Computed properties of Pd6CuAg3Sb2 (Cm)

Pd6CuAg3Sb2 was built from Pd3Ag2Sn (Cmmm) by replacing Sn by Sb, then replacing 25% of the Ag by Cu in an ordered pattern.

How was it computed?
PBEsol: plane-wave DFT (our DFT code), gave the structure
HSE06: hybrid DFT (our DFT code), relaxed for itself
PET-OMAD-S: machine-learned potential, relaxed for itself

Computing times, on virtual CPUs of a shared AMD EPYC server
Method | k-points | One run
PBEsol (our DFT code) | 6×6×5 | 2.4 min on 1 CPU
r2SCAN (VASP) | 6×6×5 | not given
HISS (our DFT code) | 6×6×5 | 2.9 min on 8 CPUs
HSE06 (our DFT code) | 6×6×5 | 3.4 min on 8 CPUs
PET-OMAD-S | n/a | under 1 s on 1 CPU
One run is the wall time to compute the 12-atom cell from scratch, at fixed geometry with those k-points, plus any analysis of its bands, orbitals and charges, which differs between methods.

HSE06 tends to make a metal's bands too wide and its moments too large, so a GGA is often nearer to measurement. The density of states is a broadened average over interpolated bands, and can be 20% or more from the value at the Fermi level itself.

Where are the atoms?
The crystal is monoclinic (Cm). Its primitive cell in fractional coordinates:
a, b, c = 5.617, 5.617, 6.374 Å; α, β, γ = 103.75°, 76.25°, 94.98°
Pd 0.0117 0.01 0.9953
Pd 0.49 0.4883 0.9953
Pd 0.1744 0.8378 0.3282
Pd 0.6622 0.3256 0.3282
Pd 0.3312 0.6706 0.6767
Pd 0.8294 0.1688 0.6767
Cu 0.3384 0.1616 0.6498
Ag 0.8355 0.6645 0.6558
Ag 0.6639 0.8362 0.3445
Ag 0.1626 0.3374 0.3546
Sb 0.5 0 0.9956
Sb 0.0007 0.4993 0.9993

What does the calculation predict?
Formation energy (eV/atom): PBEsol gives −0.228, HSE06 gives −0.359, PET-OMAD-S gives −0.228
Volume per atom (Å³): PBEsol gives 15.80, HSE06 gives 16.40, PET-OMAD-S gives 15.79
Bulk modulus (GPa): PET-OMAD-S gives 144
Density of states within 0.4 eV of E_F (states/eV per atom): PBEsol gives 0.39, HSE06 gives 0.32

It has no band gap in PBEsol. It has none in HISS or HSE06 either.

What is known of its stability?
At 0 K, PET-OMAD-S finds no imaginary vibration at the zone centre. Its PBEsol energy of mixing from Pd3Ag2Sb and Pd3Cu2Sb in the Cmmm structure is +12 meV/atom.